Relaxed structures: Rh7In

In Rh7In, every In atom was replaced by Zn, Cd or Tl. Each began in the structure of Rh7In, and the atoms and the lattice relaxed within its symmetry.

Rh7In (Fm-3m), relaxed in PBEsol (our DFT code):
{"group": "Fm-3m", "cell": {"a": 7.673}, "sites": [["In", "4b", 0, 0, 0.5], ["Rh", "4a", 0, 0, 0], ["Rh", "24d", 0, 0.25, 0.25]]}

Rh7In (Fm-3m), relaxed in r2SCAN+SOC (our DFT code):
{"group": "Fm-3m", "cell": {"a": 7.714}, "sites": [["In", "4b", 0, 0, 0.5], ["Rh", "4a", 0, 0, 0], ["Rh", "24d", 0, 0.25, 0.25]]}

Rh7In (Fm-3m), relaxed in HSE06 (our DFT code):
{"group": "Fm-3m", "cell": {"a": 7.677}, "sites": [["In", "4b", 0, 0, 0.5], ["Rh", "4a", 0, 0, 0], ["Rh", "24d", 0, 0.25, 0.25]]}

Rh7In (Fm-3m), relaxed in WC (SIESTA):
{"group": "Fm-3m", "cell": {"a": 7.709}, "sites": [["In", "4b", 0, 0, 0.5], ["Rh", "4a", 0, 0, 0], ["Rh", "24d", 0, 0.25, 0.25]]}

Rh7Zn (Fm-3m), relaxed in r2SCAN (our DFT code):
{"group": "Fm-3m", "cell": {"a": 7.591}, "sites": [["Rh", "4a", 0, 0, 0], ["Rh", "24d", 0, 0.25, 0.25], ["Zn", "4b", 0, 0, 0.5]]}

Rh7Zn (Fm-3m), relaxed in r2SCAN+SOC (our DFT code):
{"group": "Fm-3m", "cell": {"a": 7.591}, "sites": [["Rh", "4a", 0, 0, 0], ["Rh", "24d", 0, 0.25, 0.25], ["Zn", "4b", 0, 0, 0.5]]}

Rh7Zn (Fm-3m), relaxed in HSE06 (our DFT code):
{"group": "Fm-3m", "cell": {"a": 7.556}, "sites": [["Rh", "4a", 0, 0, 0], ["Rh", "24d", 0, 0.25, 0.25], ["Zn", "4b", 0, 0, 0.5]]}

Rh7Zn (Fm-3m), relaxed in WC (SIESTA):
{"group": "Fm-3m", "cell": {"a": 7.586}, "sites": [["Rh", "4a", 0, 0, 0], ["Rh", "24d", 0, 0.25, 0.25], ["Zn", "4b", 0, 0, 0.5]]}

Rh7Cd (Fm-3m), relaxed in r2SCAN (our DFT code):
{"group": "Fm-3m", "cell": {"a": 7.704}, "sites": [["Cd", "4b", 0, 0, 0.5], ["Rh", "4a", 0, 0, 0], ["Rh", "24d", 0, 0.25, 0.25]]}

Rh7Cd (Fm-3m), relaxed in r2SCAN+SOC (our DFT code):
{"group": "Fm-3m", "cell": {"a": 7.705}, "sites": [["Cd", "4b", 0, 0, 0.5], ["Rh", "4a", 0, 0, 0], ["Rh", "24d", 0, 0.25, 0.25]]}

Rh7Cd (Fm-3m), relaxed in HSE06 (our DFT code):
{"group": "Fm-3m", "cell": {"a": 7.667}, "sites": [["Cd", "4b", 0, 0, 0.5], ["Rh", "4a", 0, 0, 0], ["Rh", "24d", 0, 0.25, 0.25]]}

Rh7Cd (Fm-3m), relaxed in WC (SIESTA):
{"group": "Fm-3m", "cell": {"a": 7.693}, "sites": [["Cd", "4b", 0, 0, 0.5], ["Rh", "4a", 0, 0, 0], ["Rh", "24d", 0, 0.25, 0.25]]}

Rh7Tl (Fm-3m), relaxed in PBEsol (our DFT code):
{"group": "Fm-3m", "cell": {"a": 7.715}, "sites": [["Rh", "4a", 0, 0, 0], ["Rh", "24d", 0, 0.25, 0.25], ["Tl", "4b", 0, 0, 0.5]]}

Rh7Tl (Fm-3m), relaxed in r2SCAN+SOC (our DFT code):
{"group": "Fm-3m", "cell": {"a": 7.756}, "sites": [["Rh", "4a", 0, 0, 0], ["Rh", "24d", 0, 0.25, 0.25], ["Tl", "4b", 0, 0, 0.5]]}

Rh7Tl (Fm-3m), relaxed in HSE06 (our DFT code):
{"group": "Fm-3m", "cell": {"a": 7.719}, "sites": [["Rh", "4a", 0, 0, 0], ["Rh", "24d", 0, 0.25, 0.25], ["Tl", "4b", 0, 0, 0.5]]}

Rh7Tl (Fm-3m), relaxed in WC (SIESTA):
{"group": "Fm-3m", "cell": {"a": 7.758}, "sites": [["Rh", "4a", 0, 0, 0], ["Rh", "24d", 0, 0.25, 0.25], ["Tl", "4b", 0, 0, 0.5]]}

Rh7Cd (Fm-3m), held on the lattice of Rh7In, relaxed in r2SCAN (our DFT code):
{"group": "Fm-3m", "cell": {"a": 7.713}, "sites": [["Cd", "4b", 0, 0, 0.5], ["Rh", "4a", 0, 0, 0], ["Rh", "24d", 0, 0.25, 0.25]]}

Rh7Cd (Fm-3m), held on the lattice of Rh7In, relaxed in PBEsol (our DFT code):
{"group": "Fm-3m", "cell": {"a": 7.673}, "sites": [["Cd", "4b", 0, 0, 0.5], ["Rh", "4a", 0, 0, 0], ["Rh", "24d", 0, 0.25, 0.25]]}

Rh7Cd (Fm-3m), held on the lattice of Rh7In, relaxed in r2SCAN+SOC (our DFT code):
{"group": "Fm-3m", "cell": {"a": 7.714}, "sites": [["Cd", "4b", 0, 0, 0.5], ["Rh", "4a", 0, 0, 0], ["Rh", "24d", 0, 0.25, 0.25]]}

Rh7Cd (Fm-3m), held on the lattice of Rh7In, relaxed in HSE06 (our DFT code):
{"group": "Fm-3m", "cell": {"a": 7.677}, "sites": [["Cd", "4b", 0, 0, 0.5], ["Rh", "4a", 0, 0, 0], ["Rh", "24d", 0, 0.25, 0.25]]}

Rh7Cd (Fm-3m), held on the lattice of Rh7In, relaxed in WC (SIESTA):
{"group": "Fm-3m", "cell": {"a": 7.709}, "sites": [["Cd", "4b", 0, 0, 0.5], ["Rh", "4a", 0, 0, 0], ["Rh", "24d", 0, 0.25, 0.25]]}
